Computed properties of FeMnPtPd2Ni3 (Pm)

This crystal was derived from FePt2Pd2Ni3 (P2/m; itself made from NiPt by substitution) by replacing 50% of the Pt by Mn in an ordered pattern.

r2SCAN: meta-GGA DFT (our DFT code), gave the structure
PBEsol: plane-wave DFT (our DFT code), relaxed for itself
MACE-MPA-0: machine-learned potential, relaxed for itself

Computing times, on virtual CPUs of a shared AMD EPYC server
Method | k-points | One run
r2SCAN (our DFT code) | 8×13×4 | 3.5 min on 2 CPUs
PBEsol (our DFT code) | 8×13×4 | 3.6 min on 1 CPU
rMS-RPBEl (VASP) | 8×13×4 | not given
r2SCAN+rVV10 (our DFT code) | 8×13×4 | 2.1 min on 2 CPUs
HSE06 (our DFT code) | 7×11×3 | 3.4 min on 8 CPUs
HISS (our DFT code) | 7×11×3 | 3.6 min on 8 CPUs
MACE-MPA-0 | n/a | under 1 s on 1 CPU
PBEsol+DMFT (w2dynamics) | 14×8×4 | not given
One run is the wall time to compute the 8-atom cell from scratch, at fixed geometry with those k-points, plus any analysis of its bands, orbitals and charges, which differs between methods. DMFT's k-points and times are for primitive cells, which can have fewer atoms, and one run covers its bands and all the iterations of its loop.

r2SCAN tends to overstate a metal's moments. The formation energy's elemental references include antiferromagnetic fcc Mn. Bulk FeMnPtPd2Ni3 was computed with parallel spins. At its relaxed geometry under PBEsol, the lower of two antiparallel starts ends within 15 meV per magnetic atom, so the true order is left open.

Property | r2SCAN | PBEsol | MACE-MPA-0
Formation energy (eV/atom) | −0.109 | −0.001 | −0.022
Spin moment per atom (μB) | 1.28 | 1.17 | n/a
Volume per atom (Å³) | 13.12 | 12.71 | 13.38
Bulk modulus (GPa) | 184 | 205 | 169

It has no band gap in r2SCAN. Dynamical mean-field theory (PBEsol+DMFT in w2dynamics; U = 6.6 eV and J = 0.82 eV on Fe d; U = 6 eV and J = 0.76 eV on Mn d; U = 8.5 eV and J = 0.93 eV on Ni d; U = 5.1 eV and J = 0.7 eV on Pd d) describes the paramagnet at 600 K. Such results depend on U and J. The paramagnet is a bad metal, in which d electrons of Fe and Mn scatter too strongly to form quasiparticles, so it has no mass enhancement. It has unscreened d moments of up to 3.8 μB.

At 0 K, PBEsol finds no imaginary vibration at the zone centre. Its r2SCAN energy of mixing from FePt2Pd2Ni3 and FeMn2Pd2Ni3 in the P2/m structure is +8 meV/atom.

data_FeMnPtPd2Ni3
_symmetry_space_group_name_H-M 'Pm'
_symmetry_Int_Tables_number 6
_cell_length_a 4.59
_cell_length_b 2.696
_cell_length_c 8.652
_cell_angle_alpha 90
_cell_angle_beta 101.27
_cell_angle_gamma 90
loop_
_atom_site_label
_atom_site_fract_x
_atom_site_fract_y
_atom_site_fract_z
Fe1 0.9841 0.5 0.501
Ni1 0.0108 0 0.0022
Ni2 0.481 0 0.4971
Ni3 0.4944 0.5 0.0034
Pd1 0.2501 0 0.7511
Pd2 0.7643 0 0.2474
Mn1 0.2677 0.5 0.248
Pt1 0.7475 0.5 0.7499